Computed properties of Pt2CoNi (P2/m)

Pt2CoNi was derived from Fe2CoNi (P2/m; itself made from Fe by substitution) by replacing Fe by Pt.

How was it computed?
The geometry is from PBEsol (VASP, 500 eV cutoff) under symmetry constraints. Values from the machine-learned potential SevenNet-l3i5 follow a separate relaxation.

Computing times, on virtual CPUs of a shared server
Method | k-points | One run
PBEsol (VASP) | 10×16×9 | 3.8 min on 16 CPUs
SevenNet-l3i5 | n/a | 1 s on 1 CPU
One run is the wall time to compute the 4-atom cell from scratch, at fixed geometry with those k-points, plus any analysis of its bands, orbitals and charges, which differs between methods.

The density of states is a broadened average over interpolated bands, and can be 20% or more from the value at the Fermi level itself. The Fermi velocity is from interpolated bands, which at times puts it 10 to 20% too low. The spins were started parallel, and another order may lie lower.

Where are the atoms?
The crystal is monoclinic (P2/m). Its primitive cell in JSON:
{"lattice_angstrom": [[4.4915, 0.0, -0.0618], [0.0, 2.6694, 0.0], [-1.555, 0.0, 4.3704]], "species": ["Pt", "Pt", "Co", "Ni"], "fractional": [[0.5, 0.0, 0.5], [0.5, 0.5, 0.0], [0.0, 0.0, 0.0], [0.0, 0.5, 0.5]]}

What does the calculation predict?
Property | PBEsol | SevenNet-l3i5
Formation energy (eV/atom) | −0.028 | −0.039
Spin moment per atom (μB) | 0.79 | n/a
Volume per atom (Å³) | 13.04 | 13.56
Bulk modulus (GPa) | n/a | 246
Density of states at E_F (states/eV per atom) | 1.25 | n/a
Mean Fermi velocity (10⁵ m/s) | 3.0 | n/a

It has no band gap in PBEsol, and the states at the Fermi level are mainly Co d, Pt d and Ni d.

What has been measured?
A sample of this composition has been made, with a cell that fits P4/mmm (Woolley et al., 1960).

What is known of its stability?
At 0 K, SevenNet-l3i5 finds it unstable, with imaginary vibration in a supercell of 64 atoms (down to 58i cm⁻¹).